Si2H8NO2P (P21/c)

Si2H8NO2P was modelled from C2H8NO2P (P21/c) by replacing C by Si.

Method
The geometry is from HSE06+D3 (VASP, 520 eV cutoff) under symmetry constraints. Values from r2SCAN+D3(BJ) (our DFT code) follow a separate relaxation.

Computing times, on virtual CPUs of a shared AMD EPYC server
Method | k-points | One run
HSE06+D3 (VASP) | 3×3×2 | not given
r2SCAN+D3(BJ) (our DFT code) | 3×3×2 | 55 s on 2 CPUs
mBEEF (VASP) | 3×3×2 | not given
r2SCAN+D3(BJ)-ATM (our DFT code) | 3×3×2 | 50 s on 1 CPU
HISS (our DFT code) | 3×3×2 | 2.1 min on 2 CPUs
One run is the wall time to compute the 56-atom cell from scratch, at fixed geometry with those k-points, plus any analysis of its bands, orbitals and charges, which differs between methods. Semilocal runs correct the energies, forces and stresses of HSE06+D3 (VASP) and HISS (our DFT code) for a coarse k-mesh, and a single run's time leaves them out.

An atom moved by 0.8 Å as the cell relaxed, so its bonds may not be those that it was built with. The formation energy's elemental references include orthorhombic P. HSE06+D3 (VASP): In tests on layered crystals, this functional mostly had a layer's own lattice within 1%, but put the layers 2 to 3% too far apart. The HSE06+D3 k-mesh is coarse, which can put its gap about 0.05 eV off.

Structure
The crystal is monoclinic, P21/c (No. 14), with a = 6.306 Å, b = 6.740 Å, c = 15.730 Å, β = 95.0°. Its sites are H 4e (0.235, 0.492, 0.0257), 4e (0.016, 0.326, 0.2488), 4e (0.201, 0.496, 0.2254), 4e (0.579, 0.248, 0.0436), 4e (0.282, 0.063, 0.3499), 4e (0.224, 0.250, 0.1948), 4e (0.959, 0.214, 0.0285), 4e (0.203, 0.385, 0.4093); Si 4e (0.246, 0.709, 0.0111), 4e (0.313, 0.280, 0.3435); N 4e (0.177, 0.348, 0.2422); O 4e (0.301, 0.074, 0.1352), 4e (0.220, 0.743, 0.2088); P 4e (0.332, 0.853, 0.1409).

Properties
Property | Method and value
Band gap (eV) | HSE06+D3 gives 4.32, r2SCAN+D3(BJ) gives 3.46
Formation energy (eV/atom) | r2SCAN+D3(BJ) gives −0.523
Volume per atom (Å³) | HSE06+D3 gives 11.89, r2SCAN+D3(BJ) gives 11.38
Harmonic-mean electron mass (m_e) | r2SCAN+D3(BJ) gives 1.427

In HSE06+D3 the gap is indirect. The machine-learned potential MACE-MPA-0+D3(BJ) has no result, as it relaxes the crystal to another structure.

Stability
At 0 K, rVV10 in our DFT code finds no imaginary vibration at the zone centre.